Relaxed structures: Pt3PdSe8

In Pt3PdSe8, every Se atom was replaced by S or Te. Each began in the structure of Pt3PdSe8, and the atoms and the lattice relaxed within its symmetry.

Pt3PdSe8 (R-3m), relaxed in rev-vdW-DF2 (VASP):
{"group": "R-3m", "cell": {"a": 7.443, "c": 16.828}, "sites": [["Pd", "3a", 0, 0, 0], ["Pt", "9e", 0, 0.5, 0], ["Se", "6c", 0, 0, 0.2545], ["Se", "18h", 0.0015, 0.5008, 0.2541]]}

Pt3PdS8 (R-3m), relaxed in r2SCAN+D3(BJ) (VASP):
{"group": "R-3m", "cell": {"a": 7.044, "c": 16.418}, "sites": [["Pd", "3a", 0, 0, 0], ["Pt", "9e", 0, 0.5, 0], ["S", "6c", 0, 0, 0.2577], ["S", "18h", 0.0009, 0.5005, 0.2575]]}

Pt3PdS8 (R-3m), relaxed in rev-vdW-DF2 (VASP):
{"group": "R-3m", "cell": {"a": 7.088, "c": 16.37}, "sites": [["Pd", "3a", 0, 0, 0], ["Pt", "9e", 0, 0.5, 0], ["S", "6c", 0, 0, 0.2571], ["S", "18h", 0.0008, 0.5004, 0.257]]}

Pt3PdTe8 (R-3m), relaxed in r2SCAN+D3(BJ) (VASP):
{"group": "R-3m", "cell": {"a": 7.927, "c": 17.649}, "sites": [["Pd", "3a", 0, 0, 0], ["Pt", "9e", 0, 0.5, 0], ["Te", "6c", 0, 0, 0.254], ["Te", "18h", 0.0017, 0.5008, 0.2534]]}

Pt3PdTe8 (R-3m), relaxed in rev-vdW-DF2 (VASP):
{"group": "R-3m", "cell": {"a": 7.962, "c": 17.532}, "sites": [["Pd", "3a", 0, 0, 0], ["Pt", "9e", 0, 0.5, 0], ["Te", "6c", 0, 0, 0.2524], ["Te", "18h", 0.0012, 0.5006, 0.2519]]}

Pt3PdTe8 (R-3m), held on the lattice of Pt3PdSe8, relaxed in r2SCAN+D3(BJ) (VASP):
{"group": "R-3m", "cell": {"a": 7.378, "c": 17.077}, "sites": [["Pd", "3a", 0, 0, 0], ["Pt", "9e", 0, 0.5, 0], ["Te", "6c", 0, 0, 0.2428], ["Te", "18h", 0.0003, 0.5002, 0.2417]]}

Pt3PdTe8 (R-3m), held on the lattice of Pt3PdSe8, relaxed in rev-vdW-DF2 (VASP):
{"group": "R-3m", "cell": {"a": 7.443, "c": 16.828}, "sites": [["Pd", "3a", 0, 0, 0], ["Pt", "9e", 0, 0.5, 0], ["Te", "6c", 0, 0, 0.2412], ["Te", "18h", 0.0001, 0.5001, 0.7596]]}
